Computed properties of Sc2Sb2S3Te3 (P2/m)

This crystal was built from Bi2Sb2S3Te3 (P2/m; itself made from Bi2Te3 by substitution) by replacing Bi by Sc.

Structure relaxed by r2SCAN+D3(BJ) in the program VASP. Also run on that structure: the hybrid HSE06+D3(BJ) (VASP). Relaxed separately: rev-vdW-DF2 (VASP) and BEEF-vdW (VASP).

Computing times, on virtual CPUs of a shared Intel Xeon server
Method | k-points | One run
r2SCAN+D3(BJ) (VASP) | 5×7×3 | not given
r2SCAN+D3(BJ) (GPAW) | 5×7×3 | 5.7 min on 8 CPUs
rev-vdW-DF2 (VASP) | 5×7×3 | not given
BEEF-vdW (VASP) | 5×7×3 | not given
TPSS (VASP) | 5×7×3 | not given
HSE06+D3(BJ) (VASP) | 3×4×2 | not given
One run is the wall time to compute the 10-atom cell from scratch, at fixed geometry with those k-points, plus any analysis of its bands, orbitals and charges, which differs between methods.

Spin-orbit coupling is left out of the properties listed below, though the crystal holds Sb and Te. The formation energy's elemental references include the S8 molecule. BEEF-vdW is a GGA with nonlocal correlation for dispersion forces, fitted with surface chemistry in mind.

Property | Method and value
Band gap (eV) | r2SCAN+D3(BJ) gives 0.00, HSE06+D3(BJ) gives 0.21, rev-vdW-DF2 gives 0.00
Formation energy (eV/atom) | r2SCAN+D3(BJ) gives −1.000, rev-vdW-DF2 gives −0.907, BEEF-vdW gives −0.865
Volume per atom (Å³) | r2SCAN+D3(BJ) gives 27.09, rev-vdW-DF2 gives 26.97, BEEF-vdW gives 29.39

It has no band gap in r2SCAN+D3(BJ).

The crystal is monoclinic (P2/m). Its primitive cell in extended XYZ format, in Å:
10
Lattice="6.8422 0 0.3062 0 3.9373 0 -1.8661 0 9.9717" pbc="T T T"
S 4.644 0 3.177
S 0 0 0
S 0.332 0 7.101
Sb 2.704 0 8.041
Sb 2.272 0 2.237
Te 0.869 1.969 3.823
Te 3.421 1.969 0.153
Te 4.107 1.969 6.454
Sc -0.732 1.969 8.369
Sc 5.708 1.969 1.909

Sc has 4 S at 2.57 to 2.78 and 2 Te at 2.88 to 2.99 Å; Sb has 2 S at 2.55 to 3.19 and 4 Te at 2.89 to 3.09 Å.